Relaxed structures: Ti2FeRh5B2

In Ti2FeRh5B2, one Rh atom in 20 (14-fold site) was replaced by Cu or Pd. All runs used one cell of 40 atoms, in which the atoms and the lattice relaxed.

Ti2FeRh5B2 (P4/mbm), spin-polarized, relaxed in r2SCAN:
{"group": "P4/mbm", "cell": {"a": 9.093, "c": 3.033}, "sites": [["B", "4g", 0.125, 0.375, 0], ["Fe", "2a", 0, 0, 0], ["Rh", "2c", 0, 0.5, 0.5], ["Rh", "8j", 0.0723, 0.2149, 0.5], ["Ti", "4g", 0.1758, 0.6758, 0]]}

Ti2FeRh5B2 (P4/mbm), spin-polarized, relaxed in PBEsol:
{"group": "P4/mbm", "cell": {"a": 8.941, "c": 3.075}, "sites": [["B", "4g", 0.1253, 0.3747, 0], ["Fe", "2a", 0, 0, 0], ["Rh", "2c", 0, 0.5, 0.5], ["Rh", "8j", 0.0727, 0.2132, 0.5], ["Ti", "4g", 0.1751, 0.6751, 0]]}

Cu substituting for Rh (14-fold site) in Ti2FeRh5B2 (P4/mbm), 1 in 20, spin-polarized, relaxed in r2SCAN:
40
Lattice="0 0 6.0282 9.1106 -0.0033 0 -0.0033 9.0968 0" pbc="T T T"
Fe 0.009 0.043 0.017
Ti 2.942 1.589 0.001
Ti 7.505 2.94 0.003
B 1.135 3.394 0.008
Fe 4.551 4.551 0.011
Ti 1.612 6.126 0.006
Rh 7.155 0.655 1.507
Cu 0.595 1.956 1.507
Rh 5.217 2.586 1.507
Rh 2.588 3.797 1.507
Rh 0 4.523 1.507
Rh 6.523 5.207 1.507
Rh 3.878 6.502 1.507
Rh 8.477 7.147 1.507
Rh 1.95 8.467 1.507
Rh 4.557 9.085 1.507
Fe 0.009 0.043 2.997
B 5.687 1.141 3.017
Ti 2.942 1.589 3.013
Ti 7.505 2.94 3.011
B 1.135 3.394 3.006
Fe 4.551 4.551 3.003
B 7.98 5.697 3.016
Ti 1.612 6.126 3.009
Ti 6.163 7.491 3.015
B 3.409 7.96 3.016
Rh 7.154 0.662 4.521
Rh 0.678 1.971 4.521
Rh 5.2 2.596 4.521
Rh 2.594 3.911 4.521
Rh 9.103 4.545 4.521
Rh 6.513 5.21 4.521
Rh 3.899 6.506 4.521
Rh 8.46 7.155 4.521
Rh 1.954 8.439 4.521
Rh 4.557 9.092 4.521
B 5.687 1.141 6.026
B 7.98 5.697 6.026
Ti 6.163 7.491 6.027
B 3.409 7.96 6.026

Cu substituting for Rh (14-fold site) in Ti2FeRh5B2 (P4/mbm), 1 in 20, spin-polarized, relaxed in PBEsol:
40
Lattice="0 0 6.1396 8.9422 -0.0049 0 -0.0049 8.9168 0" pbc="T T T"
Fe 0.009 0.04 0.021
Ti 7.374 2.884 0.001
B 1.115 3.329 0.005
Fe 4.463 4.46 0.009
Ti 1.569 5.998 0.002
Rh 7.047 0.646 1.535
Cu 0.603 1.899 1.535
Rh 5.128 2.553 1.535
Rh 2.554 3.723 1.535
Rh 8.93 4.419 1.535
Rh 6.376 5.113 1.535
Rh 3.789 6.354 1.535
Rh 8.32 7.014 1.535
Rh 1.899 8.311 1.535
Rh 4.481 8.902 1.535
Fe 0.009 0.04 3.049
B 5.583 1.12 3.072
Ti 2.9 1.546 3.072
Ti 7.374 2.884 3.069
B 1.115 3.329 3.065
Fe 4.463 4.46 3.06
B 7.827 5.582 3.071
Ti 1.569 5.998 3.067
Ti 6.041 7.349 3.073
B 3.343 7.801 3.072
Rh 4.475 -0.003 4.605
Rh 7.037 0.655 4.605
Rh 0.662 1.903 4.605
Rh 5.109 2.561 4.605
Rh 2.563 3.821 4.605
Rh 8.937 4.457 4.605
Rh 6.377 5.111 4.605
Rh 3.82 6.359 4.605
Rh 8.299 7.036 4.605
Rh 1.901 8.269 4.605
B 5.583 1.12 6.138
Ti 2.9 1.546 6.137
B 7.827 5.582 6.138
Ti 6.041 7.349 6.136
B 3.343 7.801 6.137

Pd substituting for Rh (14-fold site) in Ti2FeRh5B2 (P4/mbm), 1 in 20, spin-polarized, relaxed in r2SCAN:
40
Lattice="0 0 6.0838 9.0889 0.003 0 0.003 9.0889 0" pbc="T T T"
B 5.677 1.14 0
Fe 4.546 4.55 0.009
B 7.954 5.682 0.001
Ti 1.603 6.139 0.002
Ti 6.146 7.493 0.001
B 3.411 7.956 0
Rh 7.13 0.647 1.521
Pd 0.609 1.938 1.521
Rh 5.206 2.586 1.521
Rh 2.596 3.842 1.521
Rh 0.018 4.555 1.521
Rh 6.504 5.198 1.521
Rh 3.884 6.498 1.521
Rh 8.429 7.14 1.521
Rh 1.946 8.431 1.521
Rh 4.545 9.085 1.521
B 5.677 1.14 3.042
Ti 7.471 2.961 3.05
Fe 4.546 4.55 3.033
B 7.954 5.682 3.041
Ti 1.603 6.139 3.04
Ti 6.146 7.493 3.041
B 3.411 7.956 3.041
Ti 2.963 1.598 3.053
B 1.152 3.428 3.057
Fe 9.086 9.082 3.058
Rh 4.552 0.002 4.563
Rh 7.139 0.679 4.563
Rh 0.695 1.954 4.563
Rh 5.19 2.6 4.563
Rh 2.6 3.915 4.563
Rh 9.077 4.532 4.563
Rh 6.495 5.208 4.563
Rh 3.897 6.504 4.563
Rh 8.436 7.127 4.563
Rh 1.965 8.428 4.563
Ti 2.963 1.598 6.073
Ti 7.471 2.961 6.076
B 1.152 3.428 6.069
Fe 9.086 9.082 6.068

Pd substituting for Rh (14-fold site) in Ti2FeRh5B2 (P4/mbm), 1 in 20, spin-polarized, relaxed in PBEsol:
40
Lattice="0 0 6.1838 8.9291 0.0019 0 0.0019 8.9214 0" pbc="T T T"
B 5.581 1.121 0.001
Fe 4.465 4.465 0.004
B 7.808 5.578 0.001
Ti 1.566 6.021 0.001
Ti 6.032 7.36 0
B 3.348 7.806 0.001
Rh 7.029 0.644 1.546
Pd 0.622 1.884 1.546
Rh 5.115 2.559 1.546
Rh 2.563 3.788 1.546
Rh 0.001 4.456 1.546
Rh 6.366 5.115 1.546
Rh 3.806 6.36 1.546
Rh 8.285 7.018 1.546
Rh 1.899 8.28 1.546
Rh 4.471 8.916 1.546
B 5.581 1.121 3.09
Ti 2.922 1.562 3.106
Ti 7.343 2.913 3.101
B 1.134 3.366 3.106
Fe 4.465 4.465 3.088
B 7.808 5.578 3.09
Ti 1.566 6.021 3.091
Ti 6.032 7.36 3.092
B 3.348 7.806 3.091
Fe 8.925 8.91 3.106
Rh 4.47 0 4.638
Rh 7.027 0.665 4.638
Rh 0.67 1.9 4.638
Rh 5.105 2.565 4.638
Rh 2.569 3.824 4.638
Rh 8.926 4.458 4.638
Rh 6.367 5.108 4.638
Rh 3.822 6.364 4.638
Rh 8.278 7.018 4.638
Rh 1.911 8.27 4.638
Ti 2.922 1.562 6.169
Ti 7.343 2.913 6.174
B 1.134 3.366 6.17
Fe 8.925 8.91 6.169
